Crystal record: PbGe2SSe2 (P3m1)

This crystal was derived from SnGe2SSe2 (P3m1; itself made from GeSe by substitution) by replacing Sn by Pb.

Method
PBEsol: plane-wave DFT (our DFT code), gave the structure
HSE06: hybrid DFT (our DFT code), at the PBEsol geometry
PET-MAD-S 1.6: machine-learned potential, relaxed for itself
r2SCAN: meta-GGA DFT (GPAW), at the PBEsol geometry

Computing times, on virtual CPUs of a shared AMD EPYC server
Method | k-points | One run
PBEsol (our DFT code) | 10×10×2 | 80 s on 1 CPU
r2SCAN (GPAW) | 10×10×2 | not given
HSE06 (our DFT code) | 10×10×2 | 3 min on 12 CPUs
PET-MAD-S 1.6 | n/a | under 1 s on 1 CPU
One run is the wall time to compute the 12-atom cell from scratch, at fixed geometry with those k-points, plus any analysis of its bands, orbitals and charges, which differs between methods.

Spin-orbit coupling is left out of the properties listed below, though the crystal holds Pb. The formation energy's elemental references include the S8 molecule.

Structure
The crystal is trigonal (P3m1). Its primitive cell in extended XYZ format, in Å:
12
Lattice="3.9865 0 0 -1.9933 3.4524 0 0 0 19.9557" pbc="T T T"
S 1.993 1.151 11.808
S 0 0 14.709
Ge 0 0 19.929
Ge 0 2.302 3.143
Ge 0 0 10.213
Ge 0 2.302 13.121
Se 1.993 1.151 1.685
Se 0 0 4.827
Se 0 2.302 8.759
Se 0 2.302 18.483
Pb 1.993 1.151 6.655
Pb 1.993 1.151 16.38

Properties
Band gap (eV): HSE06 gives 0.32, r2SCAN gives 0.22
Formation energy (eV/atom): PBEsol gives −0.329, PET-MAD-S 1.6 gives −0.311
Volume per atom (Å³): PBEsol gives 22.89, PET-MAD-S 1.6 gives 24.60
Bulk modulus (GPa): PET-MAD-S 1.6 gives 36
Harmonic-mean electron mass (m_e): HSE06 gives 0.172
Harmonic-mean hole mass (m_e): HSE06 gives 0.09

Local-orbital optB88-vdW in the program CP2K disagrees on the band gap, giving 0.63 eV.

Stability
The polar vibrations of monochalcogenides of Ge, Sn or Pb are sensitive to the pseudopotential, the basis and, with a narrow gap or none, the k-mesh. Under one functional, two programs can differ on them by tens of cm⁻¹, and even on whether the cell is stable, so a difference between methods needn't come from the functional. At 0 K, PBEsol finds it unstable, with imaginary vibration at the zone centre (down to 41i cm⁻¹).